Relaxed structures: Ta2WRu

One point defect at a time was put into Ta2WRu: W vacancy; Ru-on-W antisite. The perfect cell has 32 atoms. Its lattice was held, and the atoms relaxed.

Ta2WRu (Fm-3m), relaxed in r2SCAN (our DFT code):
{"group": "Fm-3m", "cell": {"a": 6.379}, "sites": [["Ru", "4b", 0, 0, 0.5], ["Ta", "8c", 0.25, 0.25, 0.25], ["W", "4a", 0, 0, 0]]}

Ta2WRu (Fm-3m), relaxed in PBEsol (our DFT code):
{"group": "Fm-3m", "cell": {"a": 6.344}, "sites": [["Ru", "4b", 0, 0, 0.5], ["Ta", "8c", 0.25, 0.25, 0.25], ["W", "4a", 0, 0, 0]]}

Ta2WRu (Fm-3m), relaxed in N12 (VASP):
{"group": "Fm-3m", "cell": {"a": 6.351}, "sites": [["Ru", "4b", 0, 0, 0.5], ["Ta", "8c", 0.25, 0.25, 0.25], ["W", "4a", 0, 0, 0]]}

A neutral W vacancy in Ta2WRu (Fm-3m), 32-atom cell, relaxed in r2SCAN (our DFT code):
{"group": "Fm-3m", "cell": {"a": 12.758}, "sites": [["Ru", "8c", 0.25, 0.25, 0.25], ["Ru", "24e", 0, 0, 0.2484], ["Ta", "32f", 0.1228, 0.1228, 0.1228], ["Ta", "32f", 0.1255, 0.1255, 0.3745], ["W", "4b", 0, 0, 0.5], ["W", "24d", 0, 0.25, 0.25]]}

A neutral W vacancy in Ta2WRu (Fm-3m), 32-atom cell, relaxed in PBEsol (our DFT code):
{"group": "Fm-3m", "cell": {"a": 12.688}, "sites": [["Ru", "8c", 0.25, 0.25, 0.25], ["Ru", "24e", 0, 0, 0.2488], ["Ta", "32f", 0.1228, 0.1228, 0.1228], ["Ta", "32f", 0.1254, 0.1254, 0.3746], ["W", "4b", 0, 0, 0.5], ["W", "24d", 0, 0.25, 0.25]]}

A neutral W vacancy in Ta2WRu (Fm-3m), 32-atom cell, relaxed in N12 (VASP):
{"group": "Fm-3m", "cell": {"a": 12.701}, "sites": [["Ru", "8c", 0.25, 0.25, 0.25], ["Ru", "24e", 0, 0, 0.2487], ["Ta", "32f", 0.1222, 0.1222, 0.1222], ["Ta", "32f", 0.1257, 0.1257, 0.3743], ["W", "4b", 0, 0, 0.5], ["W", "24d", 0, 0.25, 0.25]]}

A neutral Ru-on-W antisite in Ta2WRu (Fm-3m), 32-atom cell, relaxed in r2SCAN (our DFT code):
{"group": "Fm-3m", "cell": {"a": 12.758}, "sites": [["Ru", "4a", 0, 0, 0], ["Ru", "8c", 0.25, 0.25, 0.25], ["Ru", "24e", 0, 0, 0.2479], ["Ta", "32f", 0.1249, 0.1249, 0.3751], ["Ta", "32f", 0.1254, 0.1254, 0.1254], ["W", "4b", 0, 0, 0.5], ["W", "24d", 0, 0.25, 0.25]]}

A neutral Ru-on-W antisite in Ta2WRu (Fm-3m), 32-atom cell, relaxed in PBEsol (our DFT code):
{"group": "Fm-3m", "cell": {"a": 12.688}, "sites": [["Ru", "4a", 0, 0, 0], ["Ru", "8c", 0.25, 0.25, 0.25], ["Ru", "24e", 0, 0, 0.2476], ["Ta", "32f", 0.1248, 0.1248, 0.3752], ["Ta", "32f", 0.1254, 0.1254, 0.1254], ["W", "4b", 0, 0, 0.5], ["W", "24d", 0, 0.25, 0.25]]}

A neutral Ru-on-W antisite in Ta2WRu (Fm-3m), 32-atom cell, relaxed in N12 (VASP):
{"group": "Fm-3m", "cell": {"a": 12.701}, "sites": [["Ru", "4a", 0, 0, 0], ["Ru", "8c", 0.25, 0.25, 0.25], ["Ru", "24e", 0, 0, 0.2472], ["Ta", "32f", 0.1248, 0.1248, 0.3752], ["Ta", "32f", 0.1254, 0.1254, 0.1254], ["W", "4b", 0, 0, 0.5], ["W", "24d", 0, 0.25, 0.25]]}
